Relaxed structures: CoPtCu5

In CoPtCu5, a fraction x of the Co atoms was replaced by Pd. Every composition used one cell of 14 atoms with 2 of these sites, and the atoms and the lattice relaxed.

CoPtCu5 (Cm), spin-polarized, relaxed in PBEsol:
{"group": "Cm", "cell": {"a": 4.471, "b": 2.586, "c": 14.557, "beta": 96.0}, "sites": [["Co", "2a", 0.2853, 0, 0.8555], ["Cu", "2a", 0.0724, 0.5, 0.7171], ["Cu", "2a", 0.1459, 0, 0.4383], ["Cu", "2a", 0.211, 0.5, 0.1327], ["Cu", "2a", 0.3589, 0.5, 0.5771], ["Cu", "2a", 0.4981, 0.5, 0.9937], ["Pt", "2a", 0.4285, 0, 0.2856]]}

PdPtCu5 (Cm), relaxed in PBEsol:
{"group": "Cm", "cell": {"a": 4.576, "b": 2.642, "c": 14.606, "beta": 96.05}, "sites": [["Cu", "2a", 0.0002, 0, 0.0025], ["Cu", "2a", 0.0701, 0.5, 0.7086], ["Cu", "2a", 0.1457, 0, 0.4364], ["Cu", "2a", 0.212, 0.5, 0.1376], ["Cu", "2a", 0.3581, 0.5, 0.5724], ["Pd", "2a", 0.2852, 0, 0.8555], ["Pt", "2a", 0.4287, 0, 0.2871]]}
